Relaxed structures: FeNiB2

A uniaxial stress strained FeNiB2 along [100]. Positive strain is tensile. Indices refer to the conventional cell of the ordered crystal (Amm2). The atoms and the rest of the lattice relaxed, so that the only stress is the imposed one.

FeNiB2 (Amm2), -1.5% uniaxial strain along [100], spin-polarized, relaxed in PBE (VASP):
{"group": "Amm2", "cell": {"a": 2.951, "b": 2.933, "c": 7.375}, "sites": [["B", "2a", 0, 0, 0.4289], ["B", "2b", 0.5, 0, 0.5699], ["Fe", "2b", 0.5, 0, 0.8575], ["Ni", "2a", 0, 0, 0.1437]]}

FeNiB2 (Amm2), -0.75% uniaxial strain along [100], spin-polarized, relaxed in PBE (VASP):
{"group": "Amm2", "cell": {"a": 2.973, "b": 2.923, "c": 7.361}, "sites": [["B", "2a", 0, 0, 0.429], ["B", "2b", 0.5, 0, 0.5698], ["Fe", "2b", 0.5, 0, 0.8576], ["Ni", "2a", 0, 0, 0.1436]]}

FeNiB2 (Amm2), +0.75% uniaxial strain along [100], spin-polarized, relaxed in PBE (VASP):
{"group": "Amm2", "cell": {"a": 3.018, "b": 2.903, "c": 7.335}, "sites": [["B", "2a", 0, 0, 0.4292], ["B", "2b", 0.5, 0, 0.5695], ["Fe", "2b", 0.5, 0, 0.8578], ["Ni", "2a", 0, 0, 0.1435]]}

FeNiB2 (Amm2), +1.5% uniaxial strain along [100], spin-polarized, relaxed in PBE (VASP):
{"group": "Amm2", "cell": {"a": 3.041, "b": 2.893, "c": 7.322}, "sites": [["B", "2a", 0, 0, 0.4292], ["B", "2b", 0.5, 0, 0.5694], ["Fe", "2b", 0.5, 0, 0.8579], ["Ni", "2a", 0, 0, 0.1434]]}

FeNiB2 (Amm2), +1.5% uniaxial strain along [100], other dimensions held, spin-polarized, relaxed in PBE (VASP):
{"group": "Amm2", "cell": {"a": 3.041, "b": 2.913, "c": 7.348}, "sites": [["B", "2a", 0, 0, 0.4295], ["B", "2b", 0.5, 0, 0.5693], ["Fe", "2b", 0.5, 0, 0.8579], ["Ni", "2a", 0, 0, 0.1434]]}
